Crystal record: Pd6InSn (Fm-3m)

This crystal was modelled from Ag6InSn (Fm-3m; itself made from Ag3In by substitution) by replacing Ag by Pd.

How was it computed?
The geometry is from r2SCAN (our DFT code, 500 eV cutoff) under symmetry constraints. Values from PBEsol (our DFT code) follow a separate relaxation.

Computing times, on virtual CPUs of a shared AMD EPYC server
Method | k-points | One run
r2SCAN (our DFT code) | 8×8×8 | 34 s on 1 CPU
PBEsol (our DFT code) | 8×8×8 | 19 s on 1 CPU
MS2 (VASP) | 8×8×8 | not given
HSE06 (our DFT code) | 7×7×7 | 31 s on 8 CPUs
One run is the wall time to compute the 8-atom cell from scratch, at fixed geometry with those k-points, plus any analysis of its bands, orbitals and charges, which differs between methods.

The resistivity is only the part that phonons cause in a perfect, ordered crystal, by the Boltzmann equation with harmonic phonons and no thermal expansion. In tests, half of 74 compounds measured 1.1 to 2 times r2SCAN's value, or 1.2 to 2.1 times PBEsol's, in part from their defects. A quarter measured more, carbides often several times as much, and a few about a third less than was computed.

Where are the atoms?
data_Pd6InSn
_symmetry_space_group_name_H-M 'Fm-3m'
_symmetry_Int_Tables_number 225
_cell_length_a 7.999
_cell_length_b 7.999
_cell_length_c 7.999
_cell_angle_alpha 90
_cell_angle_beta 90
_cell_angle_gamma 90
loop_
_atom_site_label
_atom_site_fract_x
_atom_site_fract_y
_atom_site_fract_z
Pd1 0 0.25 0.25
In1 0 0 0
Sn1 0 0 0.5

What does the calculation predict?
Property | r2SCAN | PBEsol
Formation energy (eV/atom) | −0.496 | −0.498
Volume per atom (Å³) | 16.00 | 15.66
Resistivity from phonons at 300 K (mean over directions), in μΩ cm | 22.30 | 21.37
Bulk modulus (GPa) | n/a | 176

It has no band gap in r2SCAN, and the states at the Fermi level are mainly Pd d. It has none in HSE06 either.

What is known of its stability?
At 0 K, r2SCAN finds no imaginary vibration in a supercell of 64 atoms.